Relaxed structures: MgGeO3

A uniaxial stress strained MgGeO3 along [001]. Positive strain is tensile. The atoms and the rest of the lattice relaxed, so that the only stress is the imposed one.

MgGeO3 (C2/c), +1.5% uniaxial strain along [001], relaxed in PBE (VASP):
{"group": "C2/c", "cell": {"a": 9.705, "b": 9.011, "c": 5.306, "beta": 101.33}, "sites": [["Ge", "8f", 0.1999, 0.4058, 0.7881], ["Mg", "4e", 0, 0.0936, 0.75], ["Mg", "4e", 0, 0.2688, 0.25], ["O", "8f", 0.1149, 0.0902, 0.1306], ["O", "8f", 0.1162, 0.2573, 0.6167], ["O", "8f", 0.1398, 0.4297, 0.0938]]}

MgGeO3 (C2/c), +3% uniaxial strain along [001], relaxed in PBE (VASP):
{"group": "C2/c", "cell": {"a": 9.693, "b": 8.973, "c": 5.384, "beta": 101.6}, "sites": [["Ge", "8f", 0.1996, 0.4065, 0.7868], ["Mg", "4e", 0, 0.094, 0.75], ["Mg", "4e", 0, 0.2676, 0.25], ["O", "8f", 0.1147, 0.0899, 0.1303], ["O", "8f", 0.1158, 0.2574, 0.616], ["O", "8f", 0.1402, 0.4296, 0.0899]]}

MgGeO3 (C2/c), +4.5% uniaxial strain along [001], relaxed in PBE (VASP) (doubtful):
{"group": "C2/c", "cell": {"a": 9.688, "b": 8.94, "c": 5.462, "beta": 101.93}, "sites": [["Ge", "8f", 0.1996, 0.4071, 0.7853], ["Mg", "4e", 0, 0.0943, 0.75], ["Mg", "4e", 0, 0.2663, 0.25], ["O", "8f", 0.1144, 0.0896, 0.1303], ["O", "8f", 0.1155, 0.2574, 0.6155], ["O", "8f", 0.1409, 0.4297, 0.0856]]}

MgGeO3 (C2/c), +4.5% uniaxial strain along [001], other dimensions held, relaxed in PBE (VASP):
{"group": "C2/c", "cell": {"a": 9.735, "b": 9.053, "c": 5.462, "beta": 101.57}, "sites": [["Ge", "8f", 0.1998, 0.4073, 0.7845], ["Mg", "4e", 0, 0.0953, 0.75], ["Mg", "4e", 0, 0.2661, 0.25], ["O", "8f", 0.1146, 0.09, 0.1314], ["O", "8f", 0.1151, 0.2592, 0.6162], ["O", "8f", 0.1419, 0.4308, 0.0858]]}
